Lu3TeS2 (P-3m1)

This crystal was built from La3TeS2 (P-3m1) by replacing La by Lu.

Method
We optimised the atoms and lattice with plane-wave r2SCAN in our DFT code, keeping the symmetry. For comparison we relaxed it with PBEsol (our DFT code).

Computing times, on virtual CPUs of a shared AMD EPYC server
Method | k-points | One run
r2SCAN (our DFT code) | 11×11×4 | 57 s on 1 CPU
PBEsol (our DFT code) | 11×11×4 | 27 s on 1 CPU
r2SCAN+SOC (our DFT code) | 11×11×4 | 68 s on 2 CPUs
HSE06 (our DFT code) | 9×9×3 | 47 s on 4 CPUs
One run is the wall time to compute the 6-atom cell from scratch, at fixed geometry with those k-points, plus any analysis of its bands, orbitals and charges, which differs between methods.

The formation energy's elemental references include the S8 molecule. The plasma energy is the unscreened one, from the bands' slopes on the Fermi surface, which was sampled on a fine grid of its own, and not on the k-mesh. It is not the plasmon's energy, which is shifted by transitions between bands. Among metals that have been measured, Drude fits to optical data mostly come within 10% of such values for simple and noble metals. They are up to about 40% lower for transition metals and their compounds, and lower still for strongly correlated ones. The mean over directions is a root mean square. The resistivity is only the part that phonons cause in a perfect, ordered crystal, by the Boltzmann equation with harmonic phonons and no thermal expansion. In tests, half of 74 compounds measured 1.1 to 2 times r2SCAN's value, or 1.2 to 2.1 times PBEsol's, in part from their defects. A quarter measured more, carbides often several times as much, and a few about a third less than was computed. The mean over directions is the inverse of the mean conductivity, and is near a polycrystal's value.

Structure
{"space_group": "P-3m1 (No. 164)", "abc_angstrom": [3.938, 3.938, 9.729], "angles": [90, 90, 120], "sites": [["S", "2d", 0.6667, 0.3333, 0.1521], ["Te", "1b", 0, 0, 0.5], ["Lu", "1a", 0, 0, 0], ["Lu", "2d", 0.3333, 0.6667, 0.2923]]}

Stability
At 0 K, PBEsol finds no imaginary vibration in a supercell of 192 atoms.

Properties
Property | r2SCAN | PBEsol
Formation energy (eV/atom) | −1.800 | −1.672
Volume per atom (Å³) | 21.78 | 21.07
Resistivity from phonons at 300 K (mean over directions), in μΩ cm | n/a | 47.0
Drude plasma energy (mean over directions), in eV | 4.20 | 4.27

It has no band gap in r2SCAN, and the states at the Fermi level are mainly Lu d. It has none in HSE06 either. OFR2 in the program VASP has no result, as it failed a test of convergence.